Relaxed structures: Al5P4Sb

In Al5P4Sb, one P atom in 16 was replaced by C, S or Sn. All runs used one cell of 40 atoms, in which the atoms and the lattice relaxed.

C substituting for P in Al5P4Sb (I-4), 1 in 16, relaxed in r2SCAN:
40
Lattice="-0.0122 -8.7777 5.5677 -8.7901 -0.0149 5.5636 -8.7926 -0.0122 -5.5676" pbc="T T T"
P -11.482 -0.894 -2.783
P -7.882 -2.74 -2.715
Al -9.748 -1.922 -1.518
Al -4.447 -0.026 -1.419
Al -6.399 -3.715 -1.06
C -7.089 -5.262 -0.007
P -10.461 -3.586 0.011
P -5.344 -1.759 -0.016
P -14.041 -1.735 0.006
Al -5.615 -6.11 1.051
Al -8.538 -4.541 1.175
Al -3.482 -2.505 1.241
Al -12.213 -2.563 1.268
Al -10.655 -7.867 1.509
Al -15.696 -0.999 1.561
Al -6.921 -0.924 1.565
P -6.114 -7.85 2.704
P -9.631 -6.089 2.71
Sb -4.431 -4.433 2.728
P -7.908 -2.753 2.716
Sb -13.239 -4.391 2.829
P -11.477 -0.886 2.776
Al -7.855 -6.923 4.021
Al -9.701 -1.897 4
Al -13.193 -8.761 4.191
Al -16.535 -6.675 4.288
Al -2.544 -5.35 4.288
Al -11.282 -5.347 4.264
Al -6.274 -3.448 4.29
Sb -17.539 -8.794 5.535
Sb -8.833 -8.781 5.574
P -3.545 -7.106 5.564
P -12.372 -7.011 5.588
P -7.089 -5.275 5.563
P -10.496 -3.514 5.554
Al -5.351 -6.279 6.851
Al -8.8 -4.398 6.981
Al -10.707 -7.797 7.115
P -6.158 -7.861 8.424
P -9.613 -6.116 8.413

C substituting for P in Al5P4Sb (I-4), 1 in 16, relaxed in PBEsol:
40
Lattice="-0.0126 -8.7545 5.5566 -8.7682 -0.015 5.5529 -8.7704 -0.0125 -5.5564" pbc="T T T"
P -11.458 -0.895 -2.777
P -7.855 -2.738 -2.706
Al -9.726 -1.925 -1.521
Al -4.44 -0.027 -1.417
Al -6.386 -3.703 -1.048
C -7.072 -5.25 -0.006
P -10.428 -3.58 0.017
P -5.342 -1.751 -0.02
P -14.007 -1.726 0.006
Al -5.603 -6.097 1.041
Al -8.514 -4.534 1.172
Al -3.479 -2.495 1.231
Al -12.18 -2.555 1.26
Al -10.625 -7.849 1.51
Al -15.652 -0.998 1.567
Al -6.905 -0.92 1.571
P -6.091 -7.821 2.693
P -9.609 -6.067 2.701
Sb -4.421 -4.426 2.72
P -7.889 -2.756 2.706
Sb -13.211 -4.374 2.828
P -11.452 -0.886 2.772
Al -7.835 -6.905 4.007
Al -9.676 -1.895 3.985
Al -13.159 -8.734 4.184
Al -16.492 -6.652 4.277
Al -11.251 -5.332 4.259
Al -2.536 -5.339 4.284
Al -6.26 -3.437 4.286
Sb -17.489 -8.772 5.519
P -10.469 -3.501 5.545
Sb -8.816 -8.76 5.562
P -3.533 -7.094 5.554
P -12.342 -6.989 5.582
P -7.075 -5.264 5.552
Al -5.337 -6.263 6.835
Al -8.779 -4.386 6.969
Al -10.684 -7.773 7.107
P -6.145 -7.835 8.413
P -9.585 -6.102 8.399

S substituting for P in Al5P4Sb (I-4), 1 in 16, relaxed in r2SCAN:
40
Lattice="0.0084 -8.8509 5.6116 -8.8501 0.0089 5.6125 -8.848 0.0099 -5.6091" pbc="T T T"
Sb -8.84 0.005 -5.589
P -7.978 -2.702 -2.79
P -11.553 -0.865 -2.808
Al -9.812 -1.875 -1.532
Al -13.268 0.006 -1.398
Al -4.427 -0.002 -1.411
Al -6.294 -3.421 -1.306
S -7.122 -5.291 -0.002
P -10.575 -3.545 -0.012
P -14.144 -1.713 0.009
P -5.313 -1.718 0.015
Al -5.317 -6.34 1.307
Al -12.315 -2.523 1.285
Al -3.458 -2.523 1.26
Al -8.901 -4.376 1.44
Al -10.744 -7.886 1.533
Al -15.793 -0.957 1.544
Al -6.966 -0.934 1.538
P -6.15 -7.968 2.801
P -9.709 -6.142 2.795
Sb -13.269 -4.428 2.817
Sb -4.428 -4.405 2.796
P -7.955 -2.692 2.805
P -11.551 -0.865 2.807
Al -16.755 -6.995 4.051
Al -7.888 -6.95 4.082
Al -9.799 -1.878 4.066
Al -11.356 -5.358 4.338
Al -2.545 -5.393 4.336
Al -6.313 -3.465 4.349
Sb -8.851 -8.835 5.615
P -12.379 -7.11 5.603
P -3.549 -7.134 5.613
P -7.124 -5.297 5.61
P -10.557 -3.526 5.609
Al -5.379 -6.313 6.873
Al -8.843 -4.416 7.01
Al -10.736 -7.879 7.16
P -6.129 -7.956 8.425
P -9.716 -6.124 8.436

S substituting for P in Al5P4Sb (I-4), 1 in 16, relaxed in PBEsol:
40
Lattice="0.007 -8.8321 5.5969 -8.8326 0.0075 5.5977 -8.8306 0.0084 -5.5946" pbc="T T T"
Sb -8.823 -0.002 -5.571
P -7.962 -2.703 -2.781
P -11.535 -0.868 -2.8
Al -9.795 -1.874 -1.532
Al -13.241 0.004 -1.392
Al -4.421 -0.004 -1.409
Al -6.283 -3.418 -1.294
S -7.112 -5.284 -0.002
P -10.555 -3.538 -0.014
P -14.117 -1.71 0.009
P -5.307 -1.709 0.016
Al -3.45 -2.514 1.249
Al -5.311 -6.325 1.293
Al -12.29 -2.519 1.277
Al -8.88 -4.37 1.429
Al -10.727 -7.871 1.533
Al -15.758 -0.962 1.549
Al -6.952 -0.928 1.542
P -6.137 -7.949 2.792
P -9.691 -6.129 2.784
Sb -13.242 -4.423 2.81
Sb -4.421 -4.393 2.787
P -7.935 -2.691 2.795
P -11.531 -0.867 2.799
Al -16.723 -6.981 4.043
Al -9.779 -1.877 4.046
Al -7.873 -6.936 4.066
Al -2.544 -5.384 4.328
Al -11.328 -5.348 4.33
Al -6.304 -3.458 4.344
Sb -8.838 -8.817 5.602
P -12.35 -7.098 5.586
P -3.542 -7.125 5.597
P -7.115 -5.29 5.595
P -10.532 -3.516 5.593
Al -5.37 -6.302 6.849
Al -8.827 -4.409 6.991
Al -10.718 -7.86 7.149
P -6.113 -7.935 8.406
P -9.7 -6.108 8.415

Sn substituting for P in Al5P4Sb (I-4), 1 in 16, spin-polarized, relaxed in r2SCAN:
40
Lattice="0.055 -8.8993 5.6752 -8.9032 0.0539 5.6736 -8.9039 0.0552 -5.6747" pbc="T T T"
P -8.058 -2.611 -2.918
P -11.62 -0.812 -2.854
Al -9.864 -1.826 -1.559
Al -6.349 -3.35 -1.458
Al -4.423 -0.002 -1.369
Al -13.353 0.07 -1.437
Sb -8.846 -8.729 0.011
P -10.646 -3.453 0.015
P -5.298 -1.754 -0.003
P -14.246 -1.628 0.004
Sb -8.874 0.034 -0.003
Sn -7.156 -5.372 0.084
Al -3.475 -2.559 1.3
Al -12.404 -2.451 1.278
Al -5.233 -6.474 1.423
Al -6.976 -0.973 1.498
Al -15.909 -0.809 1.516
Al -10.766 -7.831 1.579
Al -9.009 -4.288 1.56
Sb -13.319 -4.376 2.818
P -11.615 -0.812 2.848
P -6.119 -8.047 2.941
P -9.801 -6.102 2.924
Sb -4.395 -4.439 2.881
P -8.015 -2.6 2.922
Al -7.909 -6.943 4.131
Al -9.858 -1.781 4.164
Al -2.479 -5.378 4.408
Al -11.464 -5.336 4.436
Al -6.326 -3.453 4.389
P -12.386 -7.152 5.686
P -3.498 -7.135 5.681
P -7.134 -5.288 5.67
P -10.622 -3.479 5.671
Al -5.355 -6.314 6.925
Al -8.886 -4.39 7.052
Al -10.732 -7.916 7.195
P -6.084 -8.04 8.412
P -9.787 -6.118 8.45
Al -7.903 -7.043 9.54

Sn substituting for P in Al5P4Sb (I-4), 1 in 16, spin-polarized, relaxed in PBEsol:
40
Lattice="0.0569 -8.8724 5.6642 -8.8834 0.0555 5.6622 -8.8839 0.0576 -5.6629" pbc="T T T"
P -8.039 -2.601 -2.914
P -11.597 -0.808 -2.847
Al -9.841 -1.818 -1.562
Al -6.342 -3.349 -1.446
Al -4.41 -0.006 -1.362
Al -13.326 0.073 -1.437
Sb -8.822 -8.683 0.012
P -10.619 -3.434 0.017
P -5.282 -1.756 -0.005
P -14.218 -1.615 0.004
Sb -8.849 0.037 -0.003
Sn -7.15 -5.365 0.09
Al -3.463 -2.552 1.295
Al -12.378 -2.437 1.27
Al -5.218 -6.459 1.417
Al -6.954 -0.978 1.493
Al -15.873 -0.797 1.515
Al -10.745 -7.8 1.584
Al -8.995 -4.271 1.561
Sb -13.288 -4.36 2.812
P -11.592 -0.81 2.843
P -6.102 -8.021 2.945
P -9.784 -6.075 2.924
Sb -4.381 -4.428 2.879
P -7.993 -2.591 2.919
Al -7.89 -6.915 4.114
Al -9.835 -1.768 4.153
Al -2.465 -5.362 4.408
Al -11.441 -5.316 4.437
Al -6.31 -3.442 4.385
P -12.355 -7.135 5.673
P -3.485 -7.116 5.669
P -7.119 -5.273 5.66
P -10.591 -3.46 5.66
Al -5.341 -6.295 6.903
Al -8.865 -4.373 7.036
Al -10.706 -7.892 7.183
P -6.063 -8.017 8.389
P -9.773 -6.091 8.429
Al -7.883 -7.013 9.503
